Relaxed structures from a DFT study of Hf on Mo's site in MoTe2 (P63/mmc)

They can include metastable forms and reference structures, such as a clean host or a free molecule. Learned potentials proposed many of the starting structures, and made any amorphous part.

A periodic cell (HfMo17Te36), relaxed in r2SCAN+rVV10:
54
Lattice="10.6266 0 0 5.3133 9.2029 0 0 0 14.1809" pbc="T T T"
Te 1.845 0.977 1.714
Te 5.309 1.026 1.746
Te 8.773 0.978 1.703
Te 10.623 4.184 1.723
Te 8.877 7.17 1.723
Te 12.387 7.159 1.739
Te 3.545 4.097 1.764
Te 7.104 4.095 1.769
Te 5.322 7.184 1.771
Mo 3.567 2.038 3.545
Mo 7.038 2.032 3.549
Hf 10.605 2.027 3.545
Mo 5.322 5.119 3.547
Mo 12.402 5.145 3.547
Mo 8.853 5.185 3.547
Mo 7.151 8.141 3.543
Mo 14.122 8.143 3.543
Mo 10.621 8.174 3.545
Te 5.309 1.018 5.345
Te 3.545 4.093 5.328
Te 7.108 4.092 5.323
Te 5.325 7.183 5.318
Te 1.849 0.972 5.37
Te 8.776 0.974 5.386
Te 10.625 4.175 5.372
Te 8.877 7.169 5.366
Te 12.392 7.156 5.351
Te 3.542 2.043 8.834
Te 7.083 2.044 8.835
Te 10.626 2.043 8.833
Te 5.313 5.111 8.832
Te 8.856 5.11 8.836
Te 12.398 5.109 8.835
Te 7.085 8.179 8.838
Te 10.628 8.181 8.836
Te 14.168 8.177 8.837
Mo 1.775 1.03 10.629
Mo 5.317 1.028 10.627
Mo 8.86 1.028 10.629
Mo 3.549 4.095 10.628
Mo 7.086 4.096 10.628
Mo 10.632 4.093 10.629
Mo 5.318 7.159 10.628
Mo 8.861 7.163 10.629
Mo 12.402 7.161 10.63
Te 3.54 2.047 12.423
Te 7.08 2.047 12.421
Te 10.625 2.045 12.425
Te 5.312 5.114 12.424
Te 8.853 5.113 12.421
Te 12.396 5.113 12.423
Te 7.082 8.183 12.422
Te 10.627 8.182 12.422
Te 14.168 8.18 12.422

A periodic cell (HfMo17Te36, atomic moments summing to 1.7 μB), relaxed in r2SCAN+rVV10:
54
Lattice="10.6266 0 0 5.3133 9.2029 0 0 0 14.1809" pbc="T T T"
Te 1.861 0.964 1.717
Te 5.339 1.018 1.722
Te 8.797 0.994 1.701
Te 10.621 4.194 1.7
Te 8.882 7.149 1.707
Te 12.386 7.187 1.718
Te 3.51 4.082 1.785
Te 7.079 4.099 1.751
Te 5.318 7.178 1.775
Mo 3.616 1.991 3.542
Mo 7.053 2.05 3.544
Hf 10.619 2.052 3.543
Mo 5.301 5.111 3.543
Mo 8.818 5.153 3.544
Mo 12.363 5.204 3.543
Mo 7.17 8.11 3.542
Mo 10.622 8.179 3.542
Mo 14.117 8.163 3.542
Te 3.512 4.079 5.301
Te 7.08 4.097 5.334
Te 5.319 7.176 5.31
Te 1.864 0.962 5.366
Te 5.34 1.015 5.363
Te 8.798 0.991 5.384
Te 10.621 4.189 5.387
Te 8.883 7.148 5.378
Te 12.389 7.184 5.366
Te 3.543 2.042 8.836
Te 7.084 2.046 8.839
Te 10.627 2.043 8.836
Te 5.308 5.111 8.834
Te 8.853 5.109 8.839
Te 12.397 5.111 8.838
Te 7.084 8.177 8.839
Te 10.626 8.18 8.84
Te 14.169 8.18 8.839
Mo 1.777 1.026 10.631
Mo 5.318 1.028 10.631
Mo 8.862 1.029 10.632
Mo 3.547 4.095 10.63
Mo 7.083 4.096 10.631
Mo 10.631 4.093 10.631
Mo 5.317 7.158 10.631
Mo 8.859 7.161 10.632
Mo 12.403 7.162 10.632
Te 3.541 2.045 12.425
Te 7.083 2.047 12.424
Te 10.628 2.044 12.427
Te 5.308 5.112 12.428
Te 8.852 5.111 12.422
Te 12.396 5.113 12.425
Te 7.082 8.18 12.425
Te 10.626 8.181 12.423
Te 14.168 8.18 12.424

A periodic cell (HfMo17Te36, charge +2), relaxed in r2SCAN+rVV10:
54
Lattice="10.6266 0 0 5.3133 9.2029 0 0 0 14.1809" pbc="T T T"
Te 1.857 0.973 1.748
Te 8.815 0.999 1.663
Te 5.371 1.03 1.77
Te 3.525 4.086 1.814
Te 7.075 4.094 1.776
Te 10.636 4.194 1.75
Te 5.314 7.154 1.768
Te 8.859 7.153 1.804
Te 12.429 7.213 1.759
Mo 3.619 1.987 3.591
Hf 10.548 2.006 3.567
Mo 7.108 2.071 3.606
Mo 5.323 5.129 3.596
Mo 8.804 5.093 3.599
Mo 12.385 5.224 3.593
Mo 7.052 8.133 3.601
Mo 10.678 8.21 3.593
Mo 14.194 8.176 3.603
Te 3.524 4.085 5.337
Te 1.846 0.982 5.392
Te 5.366 1.034 5.399
Te 7.077 4.102 5.398
Te 10.633 4.179 5.392
Te 5.317 7.157 5.402
Te 8.866 7.162 5.355
Te 12.429 7.206 5.408
Te 8.843 1.011 5.486
Te 3.532 2.037 8.8
Te 7.078 2.042 8.809
Te 10.624 2.041 8.805
Te 5.304 5.105 8.802
Te 8.849 5.107 8.806
Te 12.388 5.107 8.805
Te 7.077 8.175 8.806
Te 10.618 8.173 8.803
Te 14.163 8.176 8.809
Mo 1.769 1.023 10.583
Mo 5.309 1.02 10.577
Mo 8.853 1.022 10.583
Mo 3.537 4.085 10.578
Mo 7.08 4.094 10.579
Mo 10.624 4.087 10.584
Mo 5.312 7.15 10.579
Mo 8.851 7.156 10.579
Mo 12.395 7.159 10.578
Te 3.537 2.037 12.389
Te 7.073 2.043 12.383
Te 10.619 2.038 12.393
Te 5.301 5.102 12.389
Te 8.845 5.107 12.389
Te 12.39 5.107 12.388
Te 7.076 8.171 12.388
Te 10.618 8.173 12.389
Te 14.162 8.169 12.383

A periodic cell (HfMo17Te36, charge +2, atomic moments summing to 1.7 μB), relaxed in r2SCAN+rVV10:
54
Lattice="10.6266 0 0 5.3133 9.2029 0 0 0 14.1809" pbc="T T T"
Te 1.86 0.965 1.747
Te 5.321 1.011 1.743
Te 8.778 0.978 1.749
Te 10.623 4.203 1.746
Te 12.391 7.176 1.744
Te 3.519 4.079 1.828
Te 7.089 4.089 1.82
Te 5.314 7.162 1.82
Te 8.882 7.176 1.751
Mo 3.629 1.992 3.612
Mo 7.005 2.005 3.608
Hf 10.632 2.054 3.577
Mo 5.303 5.106 3.599
Mo 8.839 5.213 3.606
Mo 12.396 5.218 3.613
Mo 7.159 8.116 3.606
Mo 14.098 8.129 3.608
Mo 10.638 8.189 3.601
Te 1.845 0.978 5.418
Te 5.328 1.008 5.444
Te 8.8 0.99 5.417
Te 3.525 4.083 5.365
Te 7.095 4.088 5.367
Te 10.624 4.187 5.422
Te 5.317 7.165 5.371
Te 8.883 7.178 5.437
Te 12.392 7.184 5.444
Te 3.537 2.043 8.794
Te 7.085 2.043 8.795
Te 10.626 2.043 8.794
Te 5.309 5.111 8.786
Te 8.856 5.109 8.795
Te 12.392 5.109 8.794
Te 7.08 8.18 8.795
Te 10.622 8.179 8.798
Te 14.167 8.182 8.794
Mo 1.774 1.027 10.574
Mo 5.317 1.029 10.568
Mo 8.863 1.028 10.574
Mo 3.548 4.095 10.566
Mo 7.085 4.096 10.566
Mo 10.631 4.093 10.574
Mo 5.317 7.159 10.568
Mo 8.856 7.16 10.568
Mo 12.403 7.161 10.567
Te 3.543 2.048 12.373
Te 7.084 2.048 12.373
Te 10.628 2.044 12.383
Te 5.312 5.112 12.376
Te 8.852 5.112 12.373
Te 12.401 5.114 12.372
Te 7.083 8.177 12.373
Te 10.626 8.18 12.368
Te 14.169 8.178 12.373

A periodic cell (HfMo17Te36, charge -2), relaxed in r2SCAN+rVV10:
54
Lattice="10.6266 0 0 5.3133 9.2029 0 0 0 14.1809" pbc="T T T"
Te 1.839 0.982 1.679
Te 5.321 1.015 1.707
Te 8.792 0.986 1.688
Te 10.626 4.174 1.679
Te 8.865 7.165 1.737
Te 12.394 7.168 1.711
Te 3.526 4.08 1.769
Te 7.096 4.087 1.752
Te 5.316 7.169 1.754
Mo 3.584 1.992 3.526
Mo 7.034 2.019 3.525
Hf 10.626 2.04 3.53
Mo 5.316 5.113 3.525
Mo 8.859 5.144 3.526
Mo 12.373 5.17 3.526
Mo 14.125 8.147 3.527
Mo 7.114 8.164 3.527
Mo 10.636 8.186 3.525
Te 5.321 1.014 5.344
Te 3.526 4.081 5.282
Te 7.095 4.086 5.298
Te 5.316 7.168 5.3
Te 8.867 7.164 5.315
Te 12.394 7.168 5.34
Te 1.845 0.979 5.376
Te 8.791 0.984 5.366
Te 10.627 4.17 5.374
Te 3.544 2.045 8.829
Te 7.083 2.045 8.831
Te 10.626 2.045 8.826
Te 5.311 5.111 8.822
Te 8.852 5.111 8.829
Te 12.398 5.111 8.828
Te 7.081 8.176 8.828
Te 10.624 8.18 8.829
Te 14.17 8.179 8.828
Mo 1.776 1.025 10.623
Mo 5.317 1.026 10.627
Mo 8.861 1.026 10.624
Mo 3.549 4.095 10.626
Mo 7.084 4.096 10.626
Mo 10.63 4.096 10.626
Mo 5.317 7.156 10.626
Mo 8.858 7.16 10.626
Mo 12.402 7.161 10.625
Te 3.541 2.044 12.423
Te 7.085 2.044 12.423
Te 10.627 2.043 12.422
Te 5.312 5.11 12.429
Te 8.852 5.111 12.423
Te 12.398 5.111 12.422
Te 7.082 8.179 12.422
Te 10.625 8.178 12.423
Te 14.169 8.179 12.422

A periodic cell (HfMo17Te36, charge -1, atomic moments summing to 0.8 μB), relaxed in r2SCAN+rVV10:
54
Lattice="10.6266 0 0 5.3133 9.2029 0 0 0 14.1809" pbc="T T T"
Te 1.843 0.979 1.699
Te 5.307 1.021 1.735
Te 8.793 0.989 1.714
Te 10.621 4.175 1.707
Te 8.873 7.172 1.71
Te 12.389 7.157 1.737
Te 3.542 4.092 1.763
Te 7.101 4.09 1.765
Te 5.319 7.176 1.766
Mo 3.576 2.035 3.544
Mo 7.035 2.023 3.544
Hf 10.645 2.044 3.543
Mo 5.324 5.119 3.544
Mo 12.404 5.149 3.544
Mo 8.842 5.197 3.544
Mo 7.147 8.13 3.543
Mo 14.123 8.149 3.543
Mo 10.616 8.175 3.543
Te 3.542 4.092 5.324
Te 7.101 4.09 5.322
Te 5.319 7.175 5.322
Te 1.844 0.977 5.387
Te 5.308 1.019 5.352
Te 8.794 0.987 5.372
Te 10.621 4.173 5.381
Te 8.873 7.171 5.376
Te 12.39 7.157 5.35
Te 3.542 2.046 8.836
Te 7.082 2.046 8.837
Te 10.625 2.045 8.833
Te 5.313 5.113 8.831
Te 8.853 5.112 8.837
Te 12.397 5.111 8.836
Te 7.082 8.178 8.837
Te 10.626 8.182 8.836
Te 14.168 8.179 8.836
Mo 1.773 1.027 10.63
Mo 5.315 1.026 10.632
Mo 8.858 1.026 10.63
Mo 3.547 4.095 10.63
Mo 7.084 4.095 10.631
Mo 10.629 4.093 10.631
Mo 5.316 7.157 10.63
Mo 8.858 7.161 10.631
Mo 12.4 7.16 10.63
Te 3.541 2.046 12.425
Te 7.083 2.045 12.425
Te 10.626 2.044 12.427
Te 5.313 5.112 12.43
Te 8.853 5.112 12.424
Te 12.398 5.112 12.424
Te 7.083 8.179 12.424
Te 10.627 8.18 12.425
Te 14.168 8.178 12.424

A periodic cell (HfMo17Te36, charge +1, atomic moments summing to 0.8 μB), relaxed in r2SCAN+rVV10:
54
Lattice="10.6266 0 0 5.3133 9.2029 0 0 0 14.1809" pbc="T T T"
Te 1.86 0.983 1.73
Te 5.341 1.03 1.734
Te 8.797 1 1.711
Te 10.626 4.203 1.709
Te 8.883 7.163 1.719
Te 12.388 7.196 1.722
Te 3.522 4.097 1.793
Te 7.083 4.108 1.76
Te 5.318 7.184 1.794
Hf 10.608 2.072 3.549
Mo 3.62 2.007 3.561
Mo 7.05 2.067 3.56
Mo 5.315 5.114 3.561
Mo 8.818 5.171 3.559
Mo 12.38 5.222 3.561
Mo 7.184 8.132 3.558
Mo 10.629 8.19 3.557
Mo 14.102 8.165 3.562
Te 3.52 4.096 5.321
Te 5.322 7.189 5.321
Te 1.851 0.989 5.373
Te 5.341 1.03 5.377
Te 8.803 1.006 5.393
Te 7.088 4.11 5.355
Te 10.624 4.2 5.392
Te 8.884 7.166 5.393
Te 12.385 7.196 5.39
Te 3.541 2.041 8.828
Te 7.086 2.045 8.832
Te 10.628 2.042 8.827
Te 5.309 5.111 8.825
Te 8.855 5.106 8.832
Te 12.397 5.11 8.829
Te 7.085 8.179 8.831
Te 10.626 8.182 8.832
Te 14.169 8.178 8.83
Mo 1.775 1.028 10.62
Mo 5.318 1.029 10.617
Mo 8.863 1.026 10.618
Mo 3.548 4.093 10.617
Mo 7.082 4.097 10.617
Mo 10.632 4.093 10.618
Mo 5.318 7.159 10.616
Mo 8.86 7.16 10.616
Mo 12.401 7.163 10.616
Te 3.542 2.047 12.413
Te 7.084 2.049 12.409
Te 10.627 2.045 12.417
Te 5.309 5.114 12.415
Te 8.853 5.112 12.408
Te 12.398 5.115 12.41
Te 7.083 8.179 12.411
Te 10.626 8.182 12.409
Te 14.169 8.18 12.409

A periodic cell (HfMo17Te36, charge +1, atomic moments summing to 2.6 μB), relaxed in r2SCAN+rVV10:
54
Lattice="10.6266 0 0 5.3133 9.2029 0 0 0 14.1809" pbc="T T T"
Te 1.857 0.986 1.706
Te 5.324 1.023 1.71
Te 8.794 0.998 1.714
Te 10.628 4.204 1.703
Te 8.885 7.185 1.711
Te 12.387 7.188 1.707
Te 3.529 4.097 1.78
Te 7.091 4.101 1.773
Te 5.317 7.179 1.771
Hf 10.64 2.069 3.545
Mo 3.626 2.012 3.559
Mo 7.009 2.02 3.558
Mo 5.309 5.125 3.551
Mo 8.845 5.218 3.555
Mo 12.399 5.224 3.558
Mo 7.161 8.134 3.553
Mo 14.101 8.144 3.552
Mo 10.638 8.2 3.555
Te 3.531 4.1 5.325
Te 7.095 4.101 5.329
Te 5.316 7.182 5.33
Te 1.849 0.99 5.385
Te 5.324 1.022 5.398
Te 8.8 1.001 5.378
Te 10.627 4.198 5.387
Te 8.881 7.187 5.394
Te 12.393 7.196 5.397
Te 3.542 2.043 8.832
Te 7.085 2.043 8.831
Te 10.627 2.043 8.831
Te 5.312 5.11 8.827
Te 8.857 5.111 8.832
Te 12.397 5.109 8.832
Te 7.084 8.178 8.832
Te 10.626 8.178 8.834
Te 14.17 8.179 8.833
Mo 1.774 1.026 10.623
Mo 5.316 1.028 10.621
Mo 8.86 1.027 10.623
Mo 3.546 4.095 10.621
Mo 7.084 4.095 10.619
Mo 10.629 4.093 10.624
Mo 5.316 7.158 10.621
Mo 8.857 7.16 10.621
Mo 12.401 7.159 10.621
Te 3.541 2.049 12.419
Te 7.084 2.049 12.418
Te 10.625 2.047 12.424
Te 5.311 5.114 12.423
Te 8.85 5.114 12.418
Te 12.399 5.115 12.418
Te 7.082 8.179 12.419
Te 10.625 8.182 12.416
Te 14.167 8.18 12.418

A periodic cell (HfMo37Te76, charge +1, atomic moments summing to 2.6 μB), relaxed in r2SCAN+rVV10:
114
Lattice="-12.3977 -9.2029 0 -14.1688 6.1353 0 -7.0844 0 -14.1809" pbc="T T T"
Te -17.608 -8.221 -12.452
Te -19.477 -4.989 -12.451
Te -10.667 -2.063 -12.453
Te -21.255 -1.971 -12.453
Te -17.696 -1.981 -12.459
Te -12.439 1.022 -12.457
Te -8.947 0.982 -12.452
Te -17.667 4.076 -12.457
Te -26.553 -5.096 -12.42
Te -23.006 -5.101 -12.396
Te -15.945 -5.106 -12.395
Te -28.28 -2.048 -12.449
Te -24.777 -2.025 -12.428
Te -14.171 -2.035 -12.418
Te -26.568 1.029 -12.426
Te -19.478 1.048 -12.418
Te -15.935 1.04 -12.423
Te -23.029 1.05 -12.428
Te -21.251 4.119 -12.396
Mo -15.825 -7.191 -10.621
Hf -19.474 -7.145 -10.625
Mo -28.337 -4.079 -10.623
Mo -24.786 -4.063 -10.625
Mo -14.159 -4.079 -10.622
Mo -21.258 -3.952 -10.625
Mo -17.693 -3.957 -10.622
Mo -8.949 -1.078 -10.623
Mo -26.547 -1.015 -10.623
Mo -23.014 -0.99 -10.624
Mo -19.467 -1.01 -10.624
Mo -15.945 -1.006 -10.624
Mo -12.393 -1.001 -10.623
Mo -10.73 2.014 -10.624
Mo -24.805 2.057 -10.623
Mo -21.258 2.06 -10.623
Mo -17.698 2.07 -10.624
Mo -14.16 2.054 -10.625
Mo -19.385 5.056 -10.622
Te -23.006 -5.101 -8.854
Te -17.611 -8.22 -8.794
Te -15.946 -5.106 -8.849
Te -12.397 -5.106 -8.818
Te -19.478 -4.99 -8.798
Te -10.667 -2.063 -8.794
Te -28.278 -2.049 -8.795
Te -24.774 -2.025 -8.821
Te -21.254 -1.971 -8.796
Te -17.696 -1.98 -8.788
Te -14.17 -2.033 -8.828
Te -23.028 1.049 -8.82
Te -19.477 1.047 -8.83
Te -15.933 1.04 -8.826
Te -12.439 1.023 -8.792
Te -8.946 0.984 -8.797
Te -21.251 4.118 -8.85
Te -17.666 4.074 -8.789
Te -14.154 4.105 -8.829
Te -19.481 -7.158 -5.345
Te -15.935 -7.157 -5.337
Te -12.397 -7.158 -5.329
Te -24.795 -4.09 -5.336
Te -21.256 -4.087 -5.338
Te -17.708 -4.088 -5.34
Te -14.168 -4.088 -5.336
Te -10.627 -4.091 -5.333
Te -23.026 -1.022 -5.333
Te -19.482 -1.02 -5.336
Te -15.937 -1.02 -5.335
Te -12.397 -1.023 -5.333
Te -8.854 -1.025 -5.338
Te -5.312 -1.025 -5.338
Te -21.254 2.045 -5.339
Te -17.711 2.044 -5.336
Te -14.169 2.048 -5.336
Te -10.629 2.046 -5.338
Te -15.939 5.113 -5.333
Mo -14.17 -8.181 -3.535
Mo -23.026 -5.112 -3.541
Mo -19.481 -5.111 -3.547
Mo -15.94 -5.11 -3.542
Mo -12.398 -5.111 -3.536
Mo -8.854 -5.111 -3.539
Mo -24.795 -2.046 -3.535
Mo -21.253 -2.043 -3.54
Mo -17.71 -2.044 -3.541
Mo -14.17 -2.044 -3.539
Mo -10.626 -2.045 -3.539
Mo -7.084 -2.047 -3.541
Mo -19.484 1.024 -3.541
Mo -15.94 1.024 -3.539
Mo -12.4 1.024 -3.54
Mo -8.856 1.023 -3.546
Mo -5.313 1.023 -3.546
Mo -17.711 4.09 -3.54
Mo -14.168 4.09 -3.539
Te -7.084 2.047 -1.751
Te -15.944 -7.154 -1.745
Te -12.397 -7.158 -1.736
Te -24.794 -4.093 -1.741
Te -21.251 -4.091 -1.748
Te -17.711 -4.091 -1.746
Te -14.171 -4.089 -1.742
Te -10.624 -4.09 -1.741
Te -7.085 -4.091 -1.741
Te -23.023 -1.021 -1.741
Te -19.481 -1.021 -1.746
Te -15.941 -1.021 -1.743
Te -12.397 -1.021 -1.744
Te -8.853 -1.021 -1.747
Te -5.314 -1.021 -1.747
Te -17.711 2.045 -1.745
Te -14.168 2.047 -1.74
Te -10.625 2.044 -1.747
Te -15.94 5.111 -1.741

A periodic cell (HfMo37Te76, atomic moments summing to 1.7 μB), relaxed in r2SCAN+rVV10:
114
Lattice="-12.3977 -9.2029 0 -14.1688 6.1353 0 -7.0844 0 -14.1809" pbc="T T T"
Te -19.49 -5.005 -12.474
Te -28.289 -2.061 -12.465
Te -10.682 -2.072 -12.454
Te -17.712 -1.983 -12.461
Te -8.953 0.978 -12.471
Te -17.674 4.066 -12.464
Te -17.625 -8.224 -12.45
Te -26.563 -5.105 -12.427
Te -23.029 -5.102 -12.437
Te -15.966 -5.114 -12.399
Te -24.788 -2.032 -12.43
Te -21.27 -2.006 -12.427
Te -14.187 -2.04 -12.438
Te -26.585 1.02 -12.434
Te -23.041 1.046 -12.442
Te -19.497 1.048 -12.432
Te -15.948 1.032 -12.436
Te -12.427 1.029 -12.434
Te -21.266 4.121 -12.401
Mo -15.828 -7.208 -10.634
Hf -19.515 -7.136 -10.635
Mo -28.344 -4.082 -10.634
Mo -24.789 -4.079 -10.635
Mo -14.175 -4.079 -10.635
Mo -21.293 -4.048 -10.635
Mo -17.729 -3.971 -10.637
Mo -8.963 -1.061 -10.634
Mo -26.566 -1.025 -10.634
Mo -23.034 -0.979 -10.634
Mo -19.474 -0.996 -10.636
Mo -15.949 -1.012 -10.636
Mo -12.419 -1.025 -10.636
Mo -24.816 2.041 -10.634
Mo -14.188 2.048 -10.636
Mo -21.275 2.059 -10.635
Mo -17.714 2.056 -10.635
Mo -10.68 2.067 -10.634
Mo -19.389 5.047 -10.634
Te -15.966 -5.113 -8.872
Te -21.267 4.121 -8.867
Te -17.626 -8.224 -8.818
Te -23.03 -5.102 -8.832
Te -12.416 -5.115 -8.835
Te -19.489 -5.003 -8.797
Te -28.289 -2.06 -8.804
Te -10.683 -2.071 -8.817
Te -24.787 -2.033 -8.838
Te -21.268 -2.007 -8.843
Te -17.712 -1.984 -8.812
Te -14.186 -2.041 -8.834
Te -23.04 1.046 -8.826
Te -19.498 1.047 -8.839
Te -15.948 1.03 -8.836
Te -12.427 1.028 -8.836
Te -8.952 0.979 -8.797
Te -17.675 4.065 -8.805
Te -14.164 4.096 -8.844
Te -19.481 -7.158 -5.348
Te -15.935 -7.157 -5.341
Te -12.396 -7.158 -5.334
Te -24.795 -4.089 -5.34
Te -21.256 -4.087 -5.343
Te -17.707 -4.088 -5.344
Te -14.169 -4.089 -5.341
Te -10.628 -4.091 -5.339
Te -23.025 -1.023 -5.34
Te -19.482 -1.021 -5.343
Te -15.937 -1.021 -5.341
Te -12.397 -1.023 -5.341
Te -8.854 -1.026 -5.341
Te -5.312 -1.025 -5.342
Te -21.254 2.046 -5.343
Te -17.711 2.044 -5.34
Te -14.169 2.047 -5.342
Te -10.628 2.046 -5.342
Te -15.939 5.112 -5.336
Mo -19.481 -5.112 -3.55
Mo -14.169 -8.18 -3.539
Mo -23.025 -5.113 -3.545
Mo -15.94 -5.11 -3.545
Mo -12.399 -5.111 -3.54
Mo -8.855 -5.112 -3.545
Mo -24.794 -2.046 -3.539
Mo -21.253 -2.043 -3.545
Mo -17.71 -2.043 -3.546
Mo -14.169 -2.045 -3.544
Mo -10.627 -2.045 -3.544
Mo -7.084 -2.048 -3.544
Mo -19.484 1.024 -3.545
Mo -15.939 1.024 -3.543
Mo -12.4 1.023 -3.544
Mo -8.855 1.023 -3.549
Mo -5.313 1.022 -3.549
Mo -17.712 4.09 -3.543
Mo -14.168 4.089 -3.543
Te -21.251 -4.091 -1.752
Te -8.853 -1.021 -1.75
Te -10.625 2.043 -1.751
Te -7.084 2.046 -1.752
Te -15.943 -7.154 -1.749
Te -12.396 -7.157 -1.741
Te -24.794 -4.093 -1.744
Te -17.712 -4.089 -1.749
Te -14.17 -4.089 -1.746
Te -10.624 -4.089 -1.746
Te -7.085 -4.092 -1.746
Te -23.022 -1.022 -1.745
Te -19.48 -1.021 -1.75
Te -15.94 -1.021 -1.747
Te -12.398 -1.022 -1.747
Te -5.313 -1.021 -1.748
Te -17.711 2.044 -1.748
Te -14.168 2.046 -1.745
Te -15.939 5.11 -1.745

A periodic cell (HfMo37Te76, charge -2), relaxed in r2SCAN+rVV10:
114
Lattice="-12.3977 -9.2029 0 -14.1688 6.1353 0 -7.0844 0 -14.1809" pbc="T T T"
Te -17.638 -8.227 -12.483
Te -19.485 -5.028 -12.485
Te -8.931 0.977 -12.477
Te -26.554 -5.121 -12.434
Te -23.009 -5.122 -12.42
Te -15.959 -5.126 -12.418
Te -28.309 -2.061 -12.443
Te -14.184 -2.057 -12.434
Te -10.655 -2.066 -12.441
Te -24.784 -2.049 -12.435
Te -21.261 -2.015 -12.442
Te -17.712 -2.018 -12.445
Te -26.58 1.009 -12.435
Te -23.034 1.035 -12.435
Te -19.487 1.037 -12.435
Te -15.943 1.022 -12.442
Te -12.427 1.009 -12.441
Te -21.257 4.106 -12.418
Te -17.69 4.072 -12.44
Hf -19.481 -7.157 -10.64
Mo -15.887 -7.187 -10.641
Mo -28.323 -4.101 -10.639
Mo -24.79 -4.093 -10.64
Mo -14.176 -4.099 -10.639
Mo -21.263 -4.034 -10.641
Mo -17.709 -4.032 -10.641
Mo -8.906 -1.064 -10.639
Mo -26.554 -1.037 -10.639
Mo -23.026 -1.004 -10.639
Mo -19.485 -1.005 -10.64
Mo -15.946 -1.012 -10.64
Mo -12.419 -1.033 -10.639
Mo -24.819 2.034 -10.639
Mo -21.26 2.05 -10.639
Mo -17.702 2.037 -10.639
Mo -14.183 2.035 -10.639
Mo -10.685 2.022 -10.64
Mo -19.44 5.075 -10.639
Te -23.009 -5.122 -8.861
Te -15.96 -5.126 -8.862
Te -21.256 4.106 -8.858
Te -17.637 -8.227 -8.796
Te -12.411 -5.127 -8.841
Te -19.485 -5.026 -8.796
Te -28.311 -2.059 -8.836
Te -24.783 -2.05 -8.843
Te -14.185 -2.057 -8.844
Te -10.656 -2.066 -8.837
Te -21.26 -2.016 -8.839
Te -17.712 -2.019 -8.837
Te -23.034 1.035 -8.843
Te -19.487 1.035 -8.844
Te -15.943 1.02 -8.837
Te -12.425 1.009 -8.837
Te -8.93 0.977 -8.803
Te -17.689 4.071 -8.837
Te -14.156 4.084 -8.844
Te -19.482 -7.157 -5.351
Te -15.935 -7.156 -5.345
Te -12.397 -7.158 -5.337
Te -24.795 -4.089 -5.344
Te -21.256 -4.087 -5.345
Te -17.708 -4.088 -5.347
Te -14.168 -4.089 -5.344
Te -10.628 -4.091 -5.342
Te -23.026 -1.023 -5.342
Te -19.482 -1.021 -5.344
Te -15.938 -1.021 -5.343
Te -12.398 -1.024 -5.344
Te -8.854 -1.026 -5.345
Te -5.313 -1.025 -5.345
Te -21.254 2.045 -5.345
Te -17.712 2.045 -5.344
Te -14.169 2.047 -5.344
Te -10.629 2.047 -5.346
Te -15.94 5.113 -5.343
Mo -19.481 -5.11 -3.553
Mo -8.856 1.023 -3.553
Mo -5.312 1.023 -3.552
Mo -14.169 -8.181 -3.542
Mo -23.025 -5.112 -3.546
Mo -15.939 -5.11 -3.548
Mo -12.398 -5.111 -3.542
Mo -8.854 -5.112 -3.547
Mo -24.794 -2.046 -3.542
Mo -21.253 -2.044 -3.546
Mo -17.71 -2.044 -3.547
Mo -14.168 -2.045 -3.546
Mo -10.626 -2.045 -3.547
Mo -7.083 -2.047 -3.546
Mo -19.483 1.023 -3.547
Mo -15.939 1.024 -3.546
Mo -12.398 1.023 -3.547
Mo -17.711 4.09 -3.546
Mo -14.168 4.09 -3.547
Te -15.944 -7.155 -1.751
Te -21.251 -4.091 -1.752
Te -17.711 -4.091 -1.751
Te -19.481 -1.022 -1.751
Te -8.855 -1.021 -1.753
Te -5.314 -1.021 -1.751
Te -10.626 2.044 -1.753
Te -7.084 2.046 -1.757
Te -12.397 -7.158 -1.744
Te -24.796 -4.093 -1.747
Te -14.171 -4.089 -1.748
Te -10.624 -4.089 -1.748
Te -7.085 -4.091 -1.748
Te -23.023 -1.021 -1.747
Te -15.941 -1.021 -1.749
Te -12.397 -1.022 -1.749
Te -17.712 2.046 -1.75
Te -14.168 2.046 -1.748
Te -15.94 5.11 -1.748
